Relaxed structures: NbMoSe4

Biaxial strain was applied to NbMoSe4 in the (0001) plane. Positive strain is tensile. The atoms and the rest of the lattice relaxed, so that the only stress is the imposed one.

NbMoSe4 (P-6m2), relaxed in rev-vdW-DF2 (Quantum ESPRESSO):
{"group": "P-6m2", "cell": {"a": 3.377, "c": 12.925}, "sites": [["Mo", "1c", "1/3", "2/3", 0], ["Nb", "1f", "2/3", "1/3", 0.5], ["Se", "2h", "1/3", "2/3", 0.3678], ["Se", "2i", "2/3", "1/3", 0.1274]]}

NbMoSe4 (P-6m2), -1.5% biaxial strain in the (0001) plane, relaxed in rev-vdW-DF2 (Quantum ESPRESSO):
{"group": "P-6m2", "cell": {"a": 3.326, "c": 13.013}, "sites": [["Mo", "1c", "1/3", "2/3", 0], ["Nb", "1f", "2/3", "1/3", 0.5], ["Se", "2h", "1/3", "2/3", 0.3672], ["Se", "2i", "2/3", "1/3", 0.1279]]}

NbMoSe4 (P-6m2), -0.75% biaxial strain in the (0001) plane, relaxed in rev-vdW-DF2 (Quantum ESPRESSO):
{"group": "P-6m2", "cell": {"a": 3.351, "c": 12.967}, "sites": [["Mo", "1c", "1/3", "2/3", 0], ["Nb", "1f", "2/3", "1/3", 0.5], ["Se", "2h", "1/3", "2/3", 0.3675], ["Se", "2i", "2/3", "1/3", 0.1277]]}

NbMoSe4 (P-6m2), +0.75% biaxial strain in the (0001) plane, relaxed in rev-vdW-DF2 (Quantum ESPRESSO):
{"group": "P-6m2", "cell": {"a": 3.402, "c": 12.884}, "sites": [["Mo", "1c", "1/3", "2/3", 0], ["Nb", "1f", "2/3", "1/3", 0.5], ["Se", "2h", "1/3", "2/3", 0.3681], ["Se", "2i", "2/3", "1/3", 0.1272]]}

NbMoSe4 (P-6m2), +1.5% biaxial strain in the (0001) plane, relaxed in rev-vdW-DF2 (Quantum ESPRESSO):
{"group": "P-6m2", "cell": {"a": 3.427, "c": 12.844}, "sites": [["Mo", "1c", "1/3", "2/3", 0], ["Nb", "1f", "2/3", "1/3", 0.5], ["Se", "2h", "1/3", "2/3", 0.3685], ["Se", "2i", "2/3", "1/3", 0.1269]]}

NbMoSe4 (P-6m2), +1.5% biaxial strain in the (0001) plane, other dimensions held, relaxed in rev-vdW-DF2 (Quantum ESPRESSO):
{"group": "P-6m2", "cell": {"a": 3.427, "c": 12.925}, "sites": [["Mo", "1c", "1/3", "2/3", 0], ["Nb", "1f", "2/3", "1/3", 0.5], ["Se", "2h", "1/3", "2/3", 0.3692], ["Se", "2i", "2/3", "1/3", 0.1262]]}
